GdAuGe (P63/mmc)

GdAuGe was modelled from GdCuGe (P63/mmc) by replacing Cu by Au.

The geometry is from PBEsol (VASP, 500 eV cutoff) under symmetry constraints. Values from the machine-learned potential PET-OMat-S and r2SCAN (VASP) follow a separate relaxation.

Computing times, on virtual CPUs of a shared Intel Xeon server
Method | k-points | One run
PBEsol (VASP) | 11×11×6 | 3.8 min on 16 CPUs
r2SCAN (VASP) | 11×11×6 | 12 min on 16 CPUs
PET-OMat-S | n/a | under 1 s on 1 CPU
One run is the wall time to compute the 6-atom cell from scratch, at fixed geometry with those k-points, plus any analysis of its bands, orbitals and charges, which differs between methods.

A machine-learned potential finds that this structure, once disturbed, distorts and gains at least 22 meV per atom. PBEsol: Without U the 4f levels lie too near the Fermi level. r2SCAN: Without U the 4f levels lie too near the Fermi level. The density of states is a broadened average over interpolated bands, and can be 20% or more from the value at the Fermi level itself. The spins were started parallel, and another order may lie lower.

Property | PBEsol | PET-OMat-S | r2SCAN
Formation energy (eV/atom) | −0.865 | −0.831 | n/a
Spin moment per atom (μB) | 2.34 | n/a | 2.36
Volume per atom (Å³) | 21.04 | 22.13 | 21.74
Bulk modulus (GPa) | n/a | 79 | n/a
Density of states at E_F (states/eV per atom) | 0.36 | n/a | 0.30

It has no band gap in PBEsol, and the states at the Fermi level are mainly Gd f and Gd d.

A sample of this composition has been made, with a cell that fits P63mc (Kurumaji et al., 2023).

At 0 K, PET-OMat-S finds it unstable, with imaginary vibration at the zone centre (down to 80i cm⁻¹).

The crystal is hexagonal (P63/mmc). Its primitive cell in POSCAR format:
GdAuGe
1.0
4.3818 0 0
-2.1909 3.7948 0
0 0 7.5904
Au Ge Gd
2 2 2
Direct
0.3333 0.6667 0.25
0.6667 0.3333 0.75
0.3333 0.6667 0.75
0.6667 0.3333 0.25
0 0 0
0 0 0.5